Relaxed structures: Ag3SiF7

In Ag3SiF7, one Si atom in 4 was replaced by Ga, In or Sb. All runs used one cell of 44 atoms, in which the atoms and the lattice relaxed.

Ga substituting for Si in Ag3SiF7 (Cm), 1 in 4, spin-polarized, relaxed in PBEsol:
44
Lattice="8.4928 0 -0.1414 -2.8755 7.1334 4.9739 -2.8755 -7.1334 4.9739" pbc="T T T"
Ag 8.477 0 -0.132
F 3.311 0 0.61
Ag 3.427 -1.944 1.998
Ag 3.427 1.944 1.998
Ag -0.799 -1.619 2.118
Ag -0.799 1.619 2.118
F 2.857 -3.626 3.226
F 2.857 3.626 3.226
F -1.52 0 3.333
F 1.168 -1.368 3.524
F 3.506 0 3.525
F 1.168 1.368 3.524
F 5.508 -4.825 3.603
F 5.487 -2.417 3.556
F 5.487 2.417 3.556
F 5.508 4.825 3.603
F -0.889 -3.589 3.799
F -0.889 3.589 3.799
Ga 1.905 0 4.577
Si -2.353 -3.594 4.703
Si -2.353 3.594 4.703
Ag 5.479 0 4.814
Ag 1.378 -3.422 4.9
Ag 1.378 3.422 4.9
F 4.719 -3.609 5.556
F 4.719 3.609 5.556
F 2.505 -5.92 5.674
F -1.68 -4.774 5.744
F -1.74 -2.352 5.714
F 2.592 -1.385 5.707
F 2.592 1.385 5.707
F -1.74 2.352 5.714
F -1.68 4.774 5.744
F 2.505 5.92 5.674
F 0.369 0 5.791
Ag 0.426 -1.859 6.978
Ag -3.788 -1.656 7.031
Ag -3.788 1.656 7.031
Ag 0.426 1.859 6.978
F -4.285 0 8.305
F -1.615 -1.207 8.607
F -1.615 1.207 8.607
F 0.485 0 8.739
Si -1.004 0 9.612

In substituting for Si in Ag3SiF7 (Cm), 1 in 4, spin-polarized, relaxed in PBEsol:
44
Lattice="8.5203 0 -0.1687 -2.8997 7.1522 5.0286 -2.8997 -7.1522 5.0286" pbc="T T T"
F 3.307 0 0.61
F 5.369 -1.216 0.746
F 5.369 1.216 0.746
Ag 3.426 -1.964 2.034
Ag 3.426 1.964 2.034
Ag -0.874 -1.644 2.07
Ag -0.874 1.644 2.07
F 2.867 -3.612 3.336
F 2.867 3.612 3.336
F 1.094 -1.504 3.424
F -1.414 0 3.358
F 1.094 1.504 3.424
F 3.638 0 3.536
F 5.496 -4.854 3.636
F 5.514 -2.441 3.561
F 5.514 2.441 3.561
F 5.496 4.854 3.636
F -0.911 -3.64 3.78
F -0.911 3.64 3.78
In 1.836 0 4.609
Si -2.345 -3.622 4.725
Si -2.345 3.622 4.725
Ag 5.614 0 4.824
Ag 1.288 -3.476 4.937
Ag 1.288 3.476 4.937
F 4.774 -3.606 5.589
F 4.774 3.606 5.589
F -1.7 -2.377 5.716
F -1.7 2.377 5.716
F -1.658 -4.8 5.752
F 2.511 -1.557 5.84
F 2.511 1.557 5.84
F -1.658 4.8 5.752
F 0.217 0 5.995
Ag -3.804 -1.648 7.043
Ag -3.804 1.648 7.043
Ag 0.372 -1.903 7.117
Ag 0.372 1.903 7.117
F -4.32 0 8.316
F -1.635 -1.21 8.733
F -1.635 1.21 8.733
F 0.461 0 8.914
Si -1.042 0 9.749
Ag -5.743 0 10.048

Sb substituting for Si in Ag3SiF7 (Cm), 1 in 4, relaxed in PBEsol:
44
Lattice="8.7046 0 -0.1822 -2.97 7.1656 5.0387 -2.97 -7.1656 5.0387" pbc="T T T"
F 3.439 0 0.579
Ag 3.585 -1.993 2.006
Ag -0.954 -1.64 1.97
Ag -0.954 1.64 1.97
Ag 3.585 1.993 2.006
F -1.475 0 3.289
F 2.833 -3.435 3.453
F 1.049 -1.363 3.537
F 1.049 1.363 3.537
F 2.833 3.435 3.453
F 5.643 -2.394 3.601
F 5.643 2.394 3.601
F 5.555 -4.81 3.654
F -1.006 -3.661 3.731
F 3.508 0 3.652
F -1.006 3.661 3.731
F 5.555 4.81 3.654
Si -2.394 -3.608 4.747
Sb 1.817 0 4.702
Si -2.394 3.608 4.747
Ag 1.148 -3.615 4.873
Ag 1.148 3.615 4.873
Ag -2.854 0 5.006
F 4.944 -3.542 5.634
F 4.944 3.542 5.634
F 2.519 -5.947 5.721
F -1.713 -4.814 5.743
F -1.653 -2.398 5.713
F -1.653 2.398 5.713
F -1.713 4.814 5.743
F 2.519 5.947 5.721
F 2.554 -1.414 5.864
F 0.238 0 5.901
F 2.554 1.414 5.864
Ag -3.703 -1.575 7.092
Ag -3.703 1.575 7.092
Ag 0.504 -2.119 7.174
Ag 0.504 2.119 7.174
F -4.485 0 8.345
F -1.675 -1.211 8.698
F -1.675 1.211 8.698
F 0.417 0 8.853
Si -1.065 0 9.711
Ag 2.754 0 9.83

Sb substituting for Si in Ag3SiF7 (Cm), 1 in 4, relaxed in r2SCAN (doubtful: it relaxed to a cell whose proportions differ from the given one's by over 8%):
44
Lattice="8.0941 0 -0.0416 -2.6796 7.5111 5.0715 -2.6796 -7.5111 5.0715" pbc="T T T"
Ag 0.289 0 0.088
F 3.01 0 0.656
F 5.064 -1.211 0.791
F 5.064 1.211 0.791
Ag -0.848 -1.767 2.015
Ag -0.848 1.767 2.015
Ag 3.332 -2.067 2.189
Ag 3.332 2.067 2.189
F -1.389 0 3.223
F 2.507 -3.682 3.42
F 2.507 3.682 3.42
F 1.098 -1.357 3.577
F 1.098 1.357 3.577
F 5.263 -4.96 3.735
F -0.743 -3.778 3.746
F -0.743 3.778 3.746
F 5.263 4.96 3.735
F 5.3 -2.537 3.76
F 3.471 0 3.777
F 5.3 2.537 3.76
Si -2.139 -3.77 4.734
Si -2.139 3.77 4.734
Sb 1.778 0 4.775
Ag 1.247 -3.708 5.22
Ag -2.407 0 5.197
Ag 1.247 3.708 5.22
F -1.443 -4.995 5.705
F 4.597 -3.755 5.73
F -1.401 -2.589 5.736
F -1.401 2.589 5.736
F 4.597 3.755 5.73
F -1.443 4.995 5.705
F 2.501 -1.435 5.904
F 0.167 0 5.923
F 2.501 1.435 5.904
Ag -3.311 -1.757 7.207
Ag -3.311 1.757 7.207
Ag 0.571 -2.04 7.446
Ag 0.571 2.04 7.446
F -4.261 0 8.157
F -1.489 -1.207 8.873
F -1.489 1.207 8.873
F 0.587 0 9.058
Si -0.906 0 9.888
